Relaxed structures: AuCu

In AuCu, one Cu atom in 16 was replaced by Li or Pt. All runs used one cell of 32 atoms, in which the atoms and the lattice relaxed.

AuCu (P4/mmm), relaxed in HSE06:
{"group": "P4/mmm", "cell": {"a": 2.834, "c": 3.69}, "sites": [["Au", "1d", 0.5, 0.5, 0.5], ["Cu", "1a", 0, 0, 0]]}

AuCu (P4/mmm), relaxed in HISS:
{"group": "P4/mmm", "cell": {"a": 2.811, "c": 3.74}, "sites": [["Au", "1d", 0.5, 0.5, 0.5], ["Cu", "1a", 0, 0, 0]]}

Li substituting for Cu in AuCu (P4/mmm), 1 in 16, relaxed in r2SCAN (doubtful: the k-mesh, or the interpolation on it, may be too coarse):
{"group": "I4/mmm", "cell": {"a": 8.054, "c": 14.337}, "sites": [["Au", "16n", 0, 0.2498, 0.1245], ["Au", "16n", 0, 0.25, 0.3745], ["Cu", "2b", 0, 0, 0.5], ["Cu", "4c", 0, 0.5, 0], ["Cu", "4d", 0, 0.5, 0.25], ["Cu", "4e", 0, 0, 0.2487], ["Cu", "8f", 0.25, 0.25, 0.25], ["Cu", "8h", 0.2483, 0.2483, 0.5], ["Li", "2a", 0, 0, 0]]}

Li substituting for Cu in AuCu (P4/mmm), 1 in 16, relaxed in PBEsol (doubtful: the k-mesh, or the interpolation on it, may be too coarse):
{"group": "I4/mmm", "cell": {"a": 7.975, "c": 14.295}, "sites": [["Au", "16n", 0, 0.2498, 0.1245], ["Au", "16n", 0, 0.25, 0.3745], ["Cu", "2b", 0, 0, 0.5], ["Cu", "4c", 0, 0.5, 0], ["Cu", "4d", 0, 0.5, 0.25], ["Cu", "4e", 0, 0, 0.2489], ["Cu", "8f", 0.25, 0.25, 0.25], ["Cu", "8h", 0.2483, 0.2483, 0.5], ["Li", "2a", 0, 0, 0]]}

Li substituting for Cu in AuCu (P4/mmm), 1 in 16, relaxed in HSE06:
{"group": "I4/mmm", "cell": {"a": 8.001, "c": 14.816}, "sites": [["Au", "16n", 0, 0.2497, 0.1246], ["Au", "16n", 0, 0.2501, 0.3746], ["Cu", "2b", 0, 0, 0.5], ["Cu", "4c", 0, 0.5, 0], ["Cu", "4d", 0, 0.5, 0.25], ["Cu", "4e", 0, 0, 0.2491], ["Cu", "8f", 0.25, 0.25, 0.25], ["Cu", "8h", 0.2482, 0.2482, 0.5], ["Li", "2a", 0, 0, 0]]}

Li substituting for Cu in AuCu (P4/mmm), 1 in 16, relaxed in HISS:
{"group": "I4/mmm", "cell": {"a": 7.947, "c": 14.98}, "sites": [["Au", "16n", 0, 0.2497, 0.1247], ["Au", "16n", 0, 0.25, 0.3747], ["Cu", "2b", 0, 0, 0.5], ["Cu", "4c", 0, 0.5, 0], ["Cu", "4d", 0, 0.5, 0.25], ["Cu", "4e", 0, 0, 0.2492], ["Cu", "8f", 0.25, 0.25, 0.25], ["Cu", "8h", 0.2479, 0.2479, 0.5], ["Li", "2a", 0, 0, 0]]}

Pt substituting for Cu in AuCu (P4/mmm), 1 in 16, relaxed in r2SCAN (doubtful: the k-mesh, or the interpolation on it, may be too coarse):
{"group": "I4/mmm", "cell": {"a": 8.049, "c": 14.501}, "sites": [["Au", "16n", 0, 0.2494, 0.3767], ["Au", "16n", 0, 0.2536, 0.1295], ["Cu", "2b", 0, 0, 0.5], ["Cu", "4c", 0, 0.5, 0], ["Cu", "4d", 0, 0.5, 0.25], ["Cu", "4e", 0, 0, 0.2519], ["Cu", "8f", 0.25, 0.25, 0.25], ["Cu", "8h", 0.2458, 0.2458, 0], ["Pt", "2a", 0, 0, 0]]}

Pt substituting for Cu in AuCu (P4/mmm), 1 in 16, relaxed in PBEsol (doubtful: the k-mesh, or the interpolation on it, may be too coarse):
{"group": "I4/mmm", "cell": {"a": 7.964, "c": 14.48}, "sites": [["Au", "16n", 0, 0.2494, 0.3764], ["Au", "16n", 0, 0.2534, 0.1291], ["Cu", "2b", 0, 0, 0.5], ["Cu", "4c", 0, 0.5, 0], ["Cu", "4d", 0, 0.5, 0.25], ["Cu", "4e", 0, 0, 0.2516], ["Cu", "8f", 0.25, 0.25, 0.25], ["Cu", "8h", 0.2464, 0.2464, 0], ["Pt", "2a", 0, 0, 0]]}

Pt substituting for Cu in AuCu (P4/mmm), 1 in 16, relaxed in HSE06:
{"group": "I4/mmm", "cell": {"a": 8.039, "c": 14.783}, "sites": [["Au", "16n", 0, 0.2495, 0.3761], ["Au", "16n", 0, 0.253, 0.1285], ["Cu", "2b", 0, 0, 0.5], ["Cu", "4c", 0, 0.5, 0], ["Cu", "4d", 0, 0.5, 0.25], ["Cu", "4e", 0, 0, 0.2515], ["Cu", "8f", 0.25, 0.25, 0.25], ["Cu", "8h", 0.2465, 0.2465, 0], ["Pt", "2a", 0, 0, 0]]}

Pt substituting for Cu in AuCu (P4/mmm), 1 in 16, relaxed in HISS:
{"group": "I4/mmm", "cell": {"a": 8.019, "c": 14.814}, "sites": [["Au", "16n", 0, 0.2495, 0.3759], ["Au", "16n", 0, 0.2529, 0.1283], ["Cu", "2b", 0, 0, 0.5], ["Cu", "4c", 0, 0.5, 0], ["Cu", "4d", 0, 0.5, 0.25], ["Cu", "4e", 0, 0, 0.2514], ["Cu", "8f", 0.25, 0.25, 0.25], ["Cu", "8h", 0.2466, 0.2466, 0], ["Pt", "2a", 0, 0, 0]]}
